Relaxed structures: WSe3

Biaxial strain was applied to WSe3 in the (001) plane. Positive strain is tensile. The atoms and the rest of the lattice relaxed, so that the only stress is the imposed one.

WSe3 (Im-3), relaxed in GAM (VASP):
{"group": "Im-3", "cell": {"a": 9.131}, "sites": [["Se", "24g", 0, 0.3221, 0.1615], ["W", "8c", 0.25, 0.25, 0.25]]}

WSe3 (Im-3), -1% biaxial strain in the (001) plane, relaxed in r2SCAN (our DFT code):
{"group": "Immm", "cell": {"a": 8.858, "b": 8.858, "c": 8.991}, "sites": [["Se", "8l", 0, 0.331, 0.1578], ["Se", "8m", 0.1537, 0, 0.3262], ["Se", "8n", 0.177, 0.3441, 0.5], ["W", "8k", 0.25, 0.25, 0.25]]}

WSe3 (Im-3), -1% biaxial strain in the (001) plane, relaxed in PBEsol (our DFT code):
{"group": "Immm", "cell": {"a": 8.761, "b": 8.761, "c": 8.892}, "sites": [["Se", "8l", 0, 0.3331, 0.1549], ["Se", "8m", 0.1527, 0, 0.3297], ["Se", "8n", 0.1719, 0.3452, 0.5], ["W", "8k", 0.25, 0.25, 0.25]]}

WSe3 (Im-3), -1% biaxial strain in the (001) plane, relaxed in HISS (our DFT code):
{"group": "Immm", "cell": {"a": 8.787, "b": 8.787, "c": 9.015}, "sites": [["Se", "8l", 0, 0.3433, 0.1655], ["Se", "8m", 0.145, 0, 0.318], ["Se", "8n", 0.1845, 0.344, 0.5], ["W", "8k", 0.25, 0.25, 0.25]]}

WSe3 (Im-3), -2% biaxial strain in the (001) plane, relaxed in r2SCAN (our DFT code):
{"group": "Immm", "cell": {"a": 8.768, "b": 8.768, "c": 9.023}, "sites": [["Se", "8l", 0, 0.3342, 0.1579], ["Se", "8m", 0.1519, 0, 0.3276], ["Se", "8n", 0.1788, 0.345, 0.5], ["W", "8k", 0.25, 0.25, 0.25]]}

WSe3 (Im-3), -2% biaxial strain in the (001) plane, relaxed in PBEsol (our DFT code):
{"group": "Immm", "cell": {"a": 8.673, "b": 8.673, "c": 8.926}, "sites": [["Se", "8l", 0, 0.3352, 0.1543], ["Se", "8m", 0.1515, 0, 0.3317], ["Se", "8n", 0.1734, 0.3458, 0.5], ["W", "8k", 0.25, 0.25, 0.25]]}

WSe3 (Im-3), -2% biaxial strain in the (001) plane, relaxed in HISS (our DFT code):
{"group": "Immm", "cell": {"a": 8.699, "b": 8.699, "c": 9.092}, "sites": [["Se", "8l", 0, 0.3513, 0.1704], ["Se", "8m", 0.1427, 0, 0.3206], ["Se", "8n", 0.1963, 0.3486, 0.5], ["W", "8k", 0.25, 0.25, 0.25]]}

WSe3 (Im-3), -3% biaxial strain in the (001) plane, relaxed in r2SCAN (our DFT code):
{"group": "Immm", "cell": {"a": 8.679, "b": 8.679, "c": 9.053}, "sites": [["Se", "8l", 0, 0.3365, 0.1574], ["Se", "8m", 0.1506, 0, 0.3296], ["Se", "8n", 0.1801, 0.346, 0.5], ["W", "8k", 0.25, 0.25, 0.25]]}

WSe3 (Im-3), -3% biaxial strain in the (001) plane, relaxed in PBEsol (our DFT code):
{"group": "Immm", "cell": {"a": 8.584, "b": 8.584, "c": 8.962}, "sites": [["Se", "8l", 0, 0.3369, 0.1535], ["Se", "8m", 0.1506, 0, 0.3337], ["Se", "8n", 0.1747, 0.3464, 0.5], ["W", "8k", 0.25, 0.25, 0.25]]}

WSe3 (Im-3), -3% biaxial strain in the (001) plane, relaxed in GAM (VASP):
{"group": "Immm", "cell": {"a": 8.857, "b": 8.857, "c": 9.224}, "sites": [["Se", "8l", 0, 0.3341, 0.1624], ["Se", "8m", 0.1532, 0, 0.3245], ["Se", "8n", 0.1836, 0.3421, 0.5], ["W", "8k", 0.25, 0.25, 0.25]]}

WSe3 (Im-3), -3% biaxial strain in the (001) plane, other dimensions held, relaxed in r2SCAN (our DFT code):
{"group": "Immm", "cell": {"a": 8.679, "b": 8.679, "c": 8.947}, "sites": [["Se", "8l", 0, 0.3351, 0.1558], ["Se", "8m", 0.1509, 0, 0.33], ["Se", "8n", 0.1772, 0.3465, 0.5], ["W", "8k", 0.25, 0.25, 0.25]]}

WSe3 (Im-3), -3% biaxial strain in the (001) plane, other dimensions held, relaxed in PBEsol (our DFT code):
{"group": "Immm", "cell": {"a": 8.584, "b": 8.584, "c": 8.85}, "sites": [["Se", "8l", 0, 0.3362, 0.1526], ["Se", "8m", 0.1507, 0, 0.3338], ["Se", "8n", 0.1719, 0.3469, 0.5], ["W", "8k", 0.25, 0.25, 0.25]]}
